Cubic MoAu7 from first principles

This crystal was derived from CrAu7 (Fm-3m; itself made from MoZn7 by substitution) by replacing Cr by Mo.

How was it computed?
We optimised the atoms and lattice with plane-wave PBEsol in our DFT code, keeping the symmetry. We then ran r2SCAN (our DFT code) and optB88-vdW (VASP) on the result. For comparison we relaxed it with the machine-learned potential PET-OMat-S.

Computing times, on virtual CPUs of a shared Intel Xeon (Granite Rapids) server
Method | k-points | One run
PBEsol (our DFT code) | 8×8×8 | 2 min on 1 CPU
optB88-vdW (VASP) | 8×8×8 | not given
r2SCAN (our DFT code) | 8×8×8 | 2.1 min on 1 CPU
PET-OMat-S | n/a | under 1 s on 1 CPU
One run is the wall time to compute the 8-atom cell from scratch, at fixed geometry with those k-points, plus any analysis of its bands, orbitals and charges, which differs between methods.

The density of states is a broadened average over interpolated bands, and can be 20% or more from the value at the Fermi level itself. Bulk MoAu7 was computed with parallel spins. At its relaxed geometry under PBEsol, the lower of two antiparallel starts ends about 30 meV per magnetic atom higher, and no other order was tried. A review of the runs doubts the spin moment per atom, density of states and formation energy from optB88-vdW (VASP), as the run may have ended in a false, metastable or unconverged electronic or spin state.

Where are the atoms?
Cubic, Fm-3m (No. 225), with a = 8.176 Å
Mo 4a (0, 0, 0)
Au 24d (0, 1/4, 1/4), 4b (0, 0, 1/2)

What is known of its stability?
At 0 K, PET-OMat-S finds no imaginary vibration in a supercell of 64 atoms. In PBEsol it is unstable against its elements.

What does the calculation predict?
Property | Method and value
Formation energy (eV/atom) | PBEsol gives 0.248, PET-OMat-S gives 0.223
Spin moment per atom (μB) | PBEsol gives 0.42, r2SCAN gives 0.50, optB88-vdW gives 0.00
Volume per atom (Å³) | PBEsol gives 17.08, PET-OMat-S gives 17.94
Bulk modulus (GPa) | PET-OMat-S gives 130
Density of states at E_F (states/eV per atom) | PBEsol gives 0.57, r2SCAN gives 0.39, optB88-vdW gives 1.27

It has no band gap in PBEsol, and the states at the Fermi level are mainly Mo d and Au d.